Relaxed structures: WMoS4

One point defect at a time was put into WMoS4: Mo-on-S antisite (next to 3 Mo); Mo vacancy; S interstitial. The perfect cell has 24 atoms. Its lattice was held, and the atoms relaxed.

A neutral Mo-on-S antisite (next to 3 Mo) in WMoS4 (P-6m2), 24-atom cell, spin-polarized, relaxed in rev-vdW-DF2 (VASP):
{"group": "P3m1", "cell": {"a": 6.337, "c": 12.36}, "sites": [["Mo", "1a", 0, 0, 0.162], ["Mo", "1c", "2/3", "1/3", 0.0019], ["Mo", "3d", 0.1647, 0.3294, 0.0017], ["S", "1a", 0, 0, 0.8755], ["S", "1c", "2/3", "1/3", 0.3668], ["S", "1c", "2/3", "1/3", 0.6229], ["S", "3d", 0.1652, 0.3305, 0.3669], ["S", "3d", 0.1673, 0.3345, 0.6231], ["S", "3d", 0.5006, 0.0012, 0.8751], ["S", "3d", 0.5025, 0.005, 0.1302], ["W", "1a", 0, 0, 0.4965], ["W", "3d", 0.5004, 0.0009, 0.4945]]}

A neutral S interstitial in WMoS4 (P-6m2), 24-atom cell, relaxed in rev-vdW-DF2 (VASP):
25
Lattice="6.3371 0 0 -3.1686 5.4881 0 0 0 12.3596" pbc="T T T"
Mo 0.854 1.356 0.299
Mo 3.955 1.353 0.318
Mo 2.407 4.118 0.255
Mo -0.761 4.16 0.318
S -0.762 2.289 1.829
S 2.4 2.31 1.841
S -2.367 5.028 1.841
S 0.843 5.021 1.85
S 5.554 0.5 4.343
S 0.777 3.202 4.343
S 3.975 3.213 4.341
S 2.372 0.479 4.358
W 0.795 1.39 5.931
W 3.96 1.376 5.907
W -0.779 4.144 5.907
W 2.359 4.146 5.855
S 3.916 3.247 7.38
S 5.542 0.442 7.478
S 2.383 0.473 7.516
S 0.821 3.241 7.478
S -1.324 2.613 9.395
S 2.414 2.271 11.059
S -2.327 5.036 11.059
S 0.809 5.04 11.062
S -0.771 2.294 11.245
